Relaxed structures: COS

Hydrostatic pressure was applied to COS. The atoms and the lattice relaxed at each pressure.

COS (R3m), relaxed in rVV10 (VASP):
{"group": "R3m", "cell": {"a": 5.984, "c": 5.769}, "sites": [["C", "3a", 0, 0, 0.799], ["O", "3a", 0, 0, 0.0032], ["S", "3a", 0, 0, 0.528]]}

COS (R3m), relaxed in r2SCAN+D3(BJ)-ATM (our DFT code):
{"group": "R3m", "cell": {"a": 6.106, "c": 5.857}, "sites": [["C", "3a", 0, 0, 0.7994], ["O", "3a", 0, 0, 0.9973], ["S", "3a", 0, 0, 0.5336]]}

COS (R3m), at 2 GPa, relaxed in rVV10 (VASP):
{"group": "R3m", "cell": {"a": 5.654, "c": 5.626}, "sites": [["C", "3a", 0, 0, 0.7993], ["O", "3a", 0, 0, 0.0088], ["S", "3a", 0, 0, 0.5221]]}

COS (R3m), at 2 GPa, relaxed in optPBE-vdW (VASP):
{"group": "R3m", "cell": {"a": 5.763, "c": 5.702}, "sites": [["C", "3a", 0, 0, 0.7989], ["O", "3a", 0, 0, 0.0055], ["S", "3a", 0, 0, 0.5258]]}

COS (R3m), at 2 GPa, relaxed in r2SCAN+D3(BJ)-ATM (our DFT code):
{"group": "R3m", "cell": {"a": 5.696, "c": 5.66}, "sites": [["C", "3a", 0, 0, 0.7999], ["O", "3a", 0, 0, 0.0047], ["S", "3a", 0, 0, 0.5255]]}

COS (R3m), at 4 GPa, relaxed in HSE06+D3 (VASP):
{"group": "R3m", "cell": {"a": 5.584, "c": 5.558}, "sites": [["C", "3a", 0, 0, 0.7994], ["O", "3a", 0, 0, 0.0084], ["S", "3a", 0, 0, 0.5224]]}

COS (R3m), at 4 GPa, relaxed in rVV10 (VASP):
{"group": "R3m", "cell": {"a": 5.482, "c": 5.546}, "sites": [["C", "3a", 0, 0, 0.7994], ["O", "3a", 0, 0, 0.0119], ["S", "3a", 0, 0, 0.5189]]}

COS (R3m), at 4 GPa, relaxed in r2SCAN+D3(BJ) (our DFT code):
{"group": "R3m", "cell": {"a": 5.491, "c": 5.56}, "sites": [["C", "3a", 0, 0, 0.8001], ["O", "3a", 0, 0, 0.0087], ["S", "3a", 0, 0, 0.5214]]}

COS (R3m), at 4 GPa, relaxed in optPBE-vdW (VASP):
{"group": "R3m", "cell": {"a": 5.557, "c": 5.603}, "sites": [["C", "3a", 0, 0, 0.7991], ["O", "3a", 0, 0, 0.0093], ["S", "3a", 0, 0, 0.5218]]}

COS (R3m), at 4 GPa, relaxed in LDA (GPAW):
{"group": "R3m", "cell": {"a": 5.302, "c": 5.444}, "sites": [["C", "3a", 0, 0, 0.8002], ["O", "3a", 0, 0, 0.0143], ["S", "3a", 0, 0, 0.5157]]}

COS (R3m), at 4 GPa, relaxed in r2SCAN+D3(BJ)-ATM (our DFT code):
{"group": "R3m", "cell": {"a": 5.502, "c": 5.564}, "sites": [["C", "3a", 0, 0, 0.8001], ["O", "3a", 0, 0, 0.0085], ["S", "3a", 0, 0, 0.5216]]}

COS (R3m), at 6 GPa, relaxed in HSE06+D3 (VASP):
{"group": "R3m", "cell": {"a": 5.429, "c": 5.488}, "sites": [["C", "3a", 0, 0, 0.7995], ["O", "3a", 0, 0, 0.0111], ["S", "3a", 0, 0, 0.5195]]}

COS (R3m), at 6 GPa, relaxed in rVV10 (VASP):
{"group": "R3m", "cell": {"a": 5.358, "c": 5.488}, "sites": [["C", "3a", 0, 0, 0.7995], ["O", "3a", 0, 0, 0.0142], ["S", "3a", 0, 0, 0.5165]]}

COS (R3m), at 6 GPa, relaxed in r2SCAN+D3(BJ) (our DFT code):
{"group": "R3m", "cell": {"a": 5.361, "c": 5.494}, "sites": [["C", "3a", 0, 0, 0.8003], ["O", "3a", 0, 0, 0.0112], ["S", "3a", 0, 0, 0.5187]]}

COS (R3m), at 6 GPa, relaxed in optPBE-vdW (VASP):
{"group": "R3m", "cell": {"a": 5.418, "c": 5.535}, "sites": [["C", "3a", 0, 0, 0.7992], ["O", "3a", 0, 0, 0.012], ["S", "3a", 0, 0, 0.519]]}

COS (R3m), at 6 GPa, relaxed in LDA (GPAW):
{"group": "R3m", "cell": {"a": 5.189, "c": 5.391}, "sites": [["C", "3a", 0, 0, 0.8002], ["O", "3a", 0, 0, 0.0165], ["S", "3a", 0, 0, 0.5135]]}

COS (R3m), at 6 GPa, relaxed in r2SCAN+D3(BJ)-ATM (our DFT code):
{"group": "R3m", "cell": {"a": 5.37, "c": 5.498}, "sites": [["C", "3a", 0, 0, 0.8003], ["O", "3a", 0, 0, 0.0111], ["S", "3a", 0, 0, 0.5189]]}

COS (R3m), at 8 GPa, relaxed in HSE06+D3 (VASP):
{"group": "R3m", "cell": {"a": 5.311, "c": 5.435}, "sites": [["C", "3a", 0, 0, 0.7996], ["O", "3a", 0, 0, 0.0133], ["S", "3a", 0, 0, 0.5173]]}

COS (R3m), at 8 GPa, relaxed in rVV10 (VASP):
{"group": "R3m", "cell": {"a": 5.262, "c": 5.441}, "sites": [["C", "3a", 0, 0, 0.7995], ["O", "3a", 0, 0, 0.0161], ["S", "3a", 0, 0, 0.5146]]}

COS (R3m), at 8 GPa, relaxed in r2SCAN+D3(BJ) (our DFT code):
{"group": "R3m", "cell": {"a": 5.261, "c": 5.443}, "sites": [["C", "3a", 0, 0, 0.8003], ["O", "3a", 0, 0, 0.0133], ["S", "3a", 0, 0, 0.5166]]}

COS (R3m), at 8 GPa, relaxed in optPBE-vdW (VASP):
{"group": "R3m", "cell": {"a": 5.309, "c": 5.481}, "sites": [["C", "3a", 0, 0, 0.7993], ["O", "3a", 0, 0, 0.0142], ["S", "3a", 0, 0, 0.5167]]}

COS (R3m), at 8 GPa, relaxed in LDA (GPAW):
{"group": "R3m", "cell": {"a": 5.1, "c": 5.348}, "sites": [["C", "3a", 0, 0, 0.8003], ["O", "3a", 0, 0, 0.0183], ["S", "3a", 0, 0, 0.5116]]}

COS (R3m), at 8 GPa, relaxed in r2SCAN+D3(BJ)-ATM (our DFT code):
{"group": "R3m", "cell": {"a": 5.269, "c": 5.447}, "sites": [["C", "3a", 0, 0, 0.8003], ["O", "3a", 0, 0, 0.0131], ["S", "3a", 0, 0, 0.5168]]}
